OsRuRh8 (P2/m)

OsRuRh8 was modelled from RuRh4 (R-3m) by replacing 50% of the Ru by Os in an ordered pattern.

Structure relaxed by r2SCAN in our DFT code. Relaxed separately: the hybrid HSE06 (our DFT code) and the machine-learned potential SevenNet-0.

Computing times, on virtual CPUs of a shared AMD EPYC server
Method | k-points | One run
r2SCAN (our DFT code) | 12×7×3 | 90 s on 1 CPU
TM (VASP) | 12×7×3 | not given
r2SCAN+rVV10+SOC (our DFT code) | 12×7×3 | 2.2 min on 8 CPUs
HSE06 (our DFT code) | 11×7×3 | 50 s on 8 CPUs
SevenNet-0 | n/a | under 1 s on 1 CPU
One run is the wall time to compute the 10-atom cell from scratch, at fixed geometry with those k-points, plus any analysis of its bands, orbitals and charges, which differs between methods.

HSE06 tends to make a metal's bands too wide and its moments too large, so a GGA is often nearer to measurement. The density of states is a broadened average over interpolated bands, and can be 20% or more from the value at the Fermi level itself.

Formation energy (eV/atom): r2SCAN gives 0.015, HSE06 gives 0.017, SevenNet-0 gives 0.045
Volume per atom (Å³): r2SCAN gives 13.73, HSE06 gives 13.49, SevenNet-0 gives 14.30
Bulk modulus (GPa): r2SCAN gives 300, HSE06 gives 313, SevenNet-0 gives 251
Density of states within 0.4 eV of E_F (states/eV per atom): r2SCAN gives 1.16, HSE06 gives 0.86
Shear modulus (GPa): r2SCAN gives 178, HSE06 gives 191, SevenNet-0 gives 58
Debye temperature from elasticity (K): r2SCAN gives 501, HSE06 gives 518, SevenNet-0 gives 293

It has no band gap in r2SCAN, and the states at the Fermi level are mainly Rh d. It has none in HSE06 either.

At 0 K, PBEsol in our DFT code finds no imaginary vibration at the zone centre, though SevenNet-0 finds it unstable, with imaginary vibration in a supercell of 80 atoms (down to 42i cm⁻¹).

data_OsRuRh8
_symmetry_space_group_name_H-M 'P2/m'
_symmetry_Int_Tables_number 10
_cell_length_a 4.651
_cell_length_b 2.685
_cell_length_c 11.101
_cell_angle_alpha 90
_cell_angle_beta 98.05
_cell_angle_gamma 90
loop_
_atom_site_label
_atom_site_fract_x
_atom_site_fract_y
_atom_site_fract_z
Os1 0 0 0
Ru1 0.5 0.5 0
Rh1 0.2002 0 0.5988
Rh2 0.2996 0.5 0.4
Rh3 0.1004 0.5 0.8032
Rh4 0.3988 0 0.1976